Relaxed structures: Hf2Zr2N3

Films of Hf2Zr2N3 were cut with (001) or (110) faces. Each has the bulk's composition, and bare surfaces. Indices refer to the conventional cell of the ordered crystal (C2/m). The in-plane lattice was held at the bulk's, and all atoms relaxed.

Hf2Zr2N3 (C2/m), relaxed in PBEsol:
{"group": "C2/m", "cell": {"a": 10.66, "b": 3.223, "c": 5.516, "beta": 101.46}, "sites": [["Hf", "4i", 0.1317, 0, 0.3656], ["N", "2a", 0, 0, 0], ["N", "4i", 0.2494, 0.5, 0.2532], ["Zr", "4i", 0.1258, 0.5, 0.8764]]}

Hf2Zr2N3 (C2/m), relaxed in r2SCAN+D3(BJ)-ATM:
{"group": "C2/m", "cell": {"a": 10.759, "b": 3.24, "c": 5.523, "beta": 102.06}, "sites": [["Hf", "4i", 0.1319, 0, 0.3644], ["N", "2a", 0, 0, 0], ["N", "4i", 0.2494, 0.5, 0.2513], ["Zr", "4i", 0.1243, 0.5, 0.8707]]}

The (001) surface of Hf2Zr2N3 (C2/m), 10.8 Å film, relaxed in r2SCAN:
14
Lattice="5.6271 0.0051 0 -0.9398 3.1084 0 0 0 22.3602" pbc="T T F"
Hf 1.942 0.587 6.626
N 2.781 2.537 7.096
Zr 4.66 1.409 7.759
N 1.004 0.303 8.445
Zr 1.917 2.276 9.27
N 3.855 1.165 9.824
Hf 0.053 0.016 10.43
Hf 3.129 0.946 11.93
N 4.015 2.91 12.537
Zr 0.326 1.795 13.09
N 2.179 0.659 13.915
Zr 3.21 2.667 14.601
N 5.089 1.539 15.264
Hf 1.24 0.375 15.735

The (001) surface of Hf2Zr2N3 (C2/m), 10.8 Å film, relaxed in PBEsol:
14
Lattice="5.5685 0 0 -0.9328 3.0852 0 0 0 22.3602" pbc="T T F"
Hf 1.961 0.593 6.627
N 2.791 2.528 7.09
Zr 4.645 1.404 7.794
N 1.016 0.307 8.456
Zr 1.931 2.267 9.228
N 3.835 1.159 9.838
Hf 0.067 0.02 10.439
Hf 3.081 0.932 11.922
N 3.949 2.878 12.522
Zr 0.285 1.77 13.132
N 2.132 0.645 13.904
Zr 3.139 2.633 14.566
N 4.993 1.51 15.27
Hf 1.188 0.359 15.733

The (001) surface of Hf2Zr2N3 (C2/m), 10.8 Å film, relaxed in r2SCAN+D3(BJ)-ATM:
14
Lattice="5.6173 0.0058 0 -0.9378 3.1016 0 0 0 22.3602" pbc="T T F"
Hf 1.94 0.587 6.629
N 2.779 2.533 7.102
Zr 4.654 1.407 7.766
N 1.003 0.303 8.449
Zr 1.914 2.271 9.274
N 3.85 1.164 9.826
Hf 0.056 0.017 10.433
Hf 3.121 0.944 11.927
N 4.007 2.904 12.534
Zr 0.325 1.791 13.086
N 2.174 0.657 13.911
Zr 3.202 2.661 14.594
N 5.077 1.535 15.259
Hf 1.237 0.374 15.731

The (110) surface of Hf2Zr2N3 (C2/m), 9.2 Å film, relaxed in r2SCAN:
21
Lattice="5.5361 -0.0284 0 -1.0914 5.5203 0 0 0 21.463" pbc="T T F"
Zr -0.271 4.726 6.599
N 3.53 3.61 6.961
Hf 1.737 2.358 7.175
N 0.03 0.94 7.606
Hf 2.672 5.186 8.033
N 0.821 3.954 8.372
Zr 4.548 2.62 8.744
Zr 0.969 0.184 9.575
N 3.56 4.425 9.94
Hf 1.702 3.245 10.292
N -0.01 1.917 10.732
Hf 3.815 0.561 11.171
N 0.865 4.901 11.523
Zr 4.548 3.622 11.888
Zr 0.969 1.185 12.719
N 3.605 5.372 13.091
Hf 1.753 4.14 13.43
N -0.05 2.894 13.857
Hf 3.779 1.447 14.288
N 1.986 0.196 14.502
Zr -0.84 4.628 14.864

The (110) surface of Hf2Zr2N3 (C2/m), 9.2 Å film, relaxed in PBEsol:
21
Lattice="5.5166 -0.0003 0 -1.0598 5.4667 0 0 0 21.463" pbc="T T F"
Zr -0.232 4.694 6.648
N 3.546 3.599 6.964
Hf 1.777 2.33 7.218
N 0.038 0.941 7.618
Hf 2.694 5.157 8.055
N 0.855 3.929 8.393
Zr 4.579 2.636 8.761
Zr 0.941 0.171 9.593
N 3.568 4.406 9.946
Hf 1.725 3.219 10.286
N 0 1.9 10.732
Hf 3.792 0.581 11.177
N 0.888 4.861 11.517
Zr 4.576 3.629 11.87
Zr 0.937 1.165 12.702
N 3.601 5.338 13.07
Hf 1.762 4.11 13.408
N -0.039 2.859 13.845
Hf 3.74 1.47 14.245
N 1.97 0.201 14.499
Zr -0.828 4.574 14.815

The (110) surface of Hf2Zr2N3 (C2/m), 9.2 Å film, relaxed in r2SCAN+D3(BJ)-ATM:
21
Lattice="5.5235 -0.0306 0 -1.0911 5.5104 0 0 0 21.463" pbc="T T F"
Zr -0.271 4.718 6.602
N 3.522 3.6 6.965
Hf 1.733 2.351 7.177
N 0.029 0.94 7.61
Hf 2.662 5.177 8.037
N 0.815 3.946 8.375
Zr 4.533 2.613 8.751
Zr 0.969 0.185 9.577
N 3.552 4.415 9.941
Hf 1.698 3.237 10.293
N -0.011 1.913 10.732
Hf 3.805 0.559 11.17
N 0.859 4.892 11.522
Zr 4.533 3.611 11.886
Zr 0.97 1.183 12.712
N 3.596 5.361 13.089
Hf 1.749 4.129 13.426
N -0.05 2.887 13.853
Hf 3.77 1.445 14.286
N 1.981 0.196 14.498
Zr -0.841 4.619 14.861
